Relaxed structures: WMoSeTe3

One point defect at a time was put into WMoSeTe3: Te vacancy (site 1 of 3); Cu interstitial. The perfect cell has 24 atoms. Its lattice was held, and the atoms relaxed.

A neutral Cu interstitial in WMoSeTe3 (P3m1), 24-atom cell, relaxed in rev-vdW-DF2 (VASP):
{"group": "P3m1", "cell": {"a": 6.955, "c": 13.816}, "sites": [["Cu", "1c", "2/3", "1/3", 0.9967], ["Mo", "1b", "1/3", "2/3", 0.7302], ["Mo", "3d", 0.333, 0.1665, 0.734], ["Se", "1a", 0, 0, 0.6183], ["Se", "3d", 0.5007, 0.0013, 0.6174], ["Te", "1a", 0, 0, 0.8689], ["Te", "1b", "1/3", "2/3", 0.1248], ["Te", "1b", "1/3", "2/3", 0.3945], ["Te", "3d", 0.0009, 0.5005, 0.8674], ["Te", "3d", 0.3322, 0.1661, 0.1275], ["Te", "3d", 0.3344, 0.1672, 0.394], ["W", "1a", 0, 0, 0.2627], ["W", "3d", 0.0021, 0.5011, 0.26]]}
